Monoclinic Cs6TiCrO7 from first principles

The starting structure is that of K6Ti2O7 (Pc), with the Ti on one of its sites replaced by Cr, and K replaced by Cs.

Method
VASP relaxed the atoms and the lattice in PBE+U, with PBE PAW potentials (O, Ti_pv, Cr_pv, Cs_sv), a 520 eV cutoff, Gaussian smearing of 0.05 eV, U = 3.7 eV on Cr d and 4×2×2 k-points along the computed cell's own vectors. r2SCAN was run once at that geometry, with no U, from the same starting spins. Its potential for Cr has the 3p shell in the core. The spins are collinear and spin–orbit coupling is left out, so no moment has an orbital part. An atom's moment is the part within a sphere round it, so the atoms' moments needn't add up to the cell's. In a test, such moments on V to Ni lay typically 0.2 to 0.4 μB from measured ordered moments. In a test, a search of spin orders like the one below ended with antiparallel spins for three in four known antiferromagnets, and with parallel ones for seven in eight ferromagnets.

Computing times, on virtual CPUs of a shared Intel Xeon server
Method | k-points | Work | Runs | Total CPU time
PBE+U (VASP) | 4×2×2 | 1 cell of 30 atoms, relaxed | 4 | 5.4 h
r2SCAN (VASP) | 4×2×2 | 1 cell of 30 atoms, fixed geometry | 1 | 3.1 h
A total includes any relaxation, mostly from another method's geometry, and further runs for band edges, spin states, other properties or references, whose cells and meshes can differ.

The PBE+U formation energy is against the pure elements, each relaxed by the same method but with no U on Cr. It includes the fitted corrections of Wang et al. (2021) that the Materials Project uses: −0.687 eV for each O and −1.999 eV for each Cr. In a test on known compounds, such values lay typically 0.05 eV per atom from measured enthalpies, and over 0.18 in one case of ten. It doesn't show whether the crystal is stable against other compounds.

Results
Property | Method and value
Net spin moment of the 30-atom cell | PBE+U gives 4.00 μB, r2SCAN gives 4.00 μB
Formation energy | PBE+U gives −2.197 eV/atom
Volume | PBE+U gives 24.84 Å³ per atom

In PBE+U the state given has parallel spins, and a gap at the computed k-points. Its spins started with sizes of 0.6 μB on Ti and 4 μB on Cr. The crystal was first relaxed from a start with parallel spins, and one other pattern of signs was then tried at that geometry. The first state is the one given. The other had antiparallel spins that cancel, and lay within 1 meV per atom of Cr of it, above or below. So small a difference leaves the true order open. The relaxation kept the symmetry of the atoms and their starting spins. Any distortions of under 0.02 Å were then averaged out.

Structure
The crystal is monoclinic, Pc (No. 7), with a = 7.313 Å, b = 10.014 Å, c = 12.382 Å, β = 124.7°. These and the sites are of the conventional cell, and the computed one has 30 atoms.

Element | Site | Position | Spin moment in PBE+U (μB) | Spin moment in r2SCAN (μB)
O | 2a | 0.2357, 0.0873, 0.9896 | 0.00 | 0.00
O | 2a | 0.8081, 0.4682, 0.2903 | −0.01 | 0.02
O | 2a | 0.5696, 0.6644, 0.0758 | −0.02 | 0.01
O | 2a | 0.0530, 0.1653, 0.1451 | 0.00 | 0.00
O | 2a | 0.8138, 0.0345, 0.4303 | 0.00 | 0.00
O | 2a | 0.8084, 0.7469, 0.3585 | 0.00 | 0.01
O | 2a | 0.3883, 0.5877, 0.2291 | −0.02 | 0.01
Ti | 2a | 0.9831, 0.1169, 0.9836 | 0.00 | 0.01
Cr | 2a | 0.6330, 0.6136, 0.2318 | 1.96 | 1.82
Cs | 2a | 0.3526, 0.1028, 0.7765 | 0.00 | 0.00
Cs | 2a | 0.1043, 0.2220, 0.4065 | 0.00 | 0.00
Cs | 2a | 0.2650, 0.6037, 0.4389 | 0.00 | 0.00
Cs | 2a | 0.9055, 0.4628, 0.0796 | 0.00 | 0.00
Cs | 2a | 0.5135, 0.2786, 0.3108 | 0.00 | 0.00
Cs | 2a | 0.7115, 0.0375, 0.6364 | 0.00 | 0.00